Relaxed structures: HfZr2TiO8

In HfZr2TiO8, every Ti atom was replaced by Ge or Nb. Each began in the structure of HfZr2TiO8, and the atoms and the lattice relaxed within its symmetry.

HfZr2TiO8 (I4/mmm), unstable to distortion according to a learned potential, relaxed in r2SCAN (VASP):
{"group": "I4/mmm", "cell": {"a": 5.01, "c": 10.025}, "sites": [["Hf", "2a", 0, 0, 0], ["O", "16m", 0.2462, 0.2462, 0.3779], ["Ti", "2b", 0, 0, 0.5], ["Zr", "4d", 0, 0.5, 0.25]]}

HfZr2TiO8 (I4/mmm), unstable to distortion according to a learned potential, relaxed in PBEsol (GPAW):
{"group": "I4/mmm", "cell": {"a": 4.991, "c": 9.978}, "sites": [["Hf", "2a", 0, 0, 0], ["O", "16m", 0.2453, 0.2453, 0.3772], ["Ti", "2b", 0, 0, 0.5], ["Zr", "4d", 0, 0.5, 0.25]]}

HfZr2GeO8 (I4/mmm), unstable to distortion according to a learned potential, relaxed in r2SCAN (VASP):
{"group": "I4/mmm", "cell": {"a": 5.008, "c": 10.014}, "sites": [["Ge", "2b", 0, 0, 0.5], ["Hf", "2a", 0, 0, 0], ["O", "16m", 0.244, 0.244, 0.3785], ["Zr", "4d", 0, 0.5, 0.25]]}

HfZr2GeO8 (I4/mmm), unstable to distortion according to a learned potential, relaxed in PBEsol (GPAW):
{"group": "I4/mmm", "cell": {"a": 4.997, "c": 9.98}, "sites": [["Ge", "2b", 0, 0, 0.5], ["Hf", "2a", 0, 0, 0], ["O", "16m", 0.2436, 0.2436, 0.3776], ["Zr", "4d", 0, 0.5, 0.25]]}

HfZr2NbO8 (I4/mmm), unstable to distortion according to a learned potential, relaxed in PBEsol (GPAW):
{"group": "I4/mmm", "cell": {"a": 5.025, "c": 10.05}, "sites": [["Hf", "2a", 0, 0, 0], ["Nb", "2b", 0, 0, 0.5], ["O", "16m", 0.2481, 0.2481, 0.3761], ["Zr", "4d", 0, 0.5, 0.25]]}
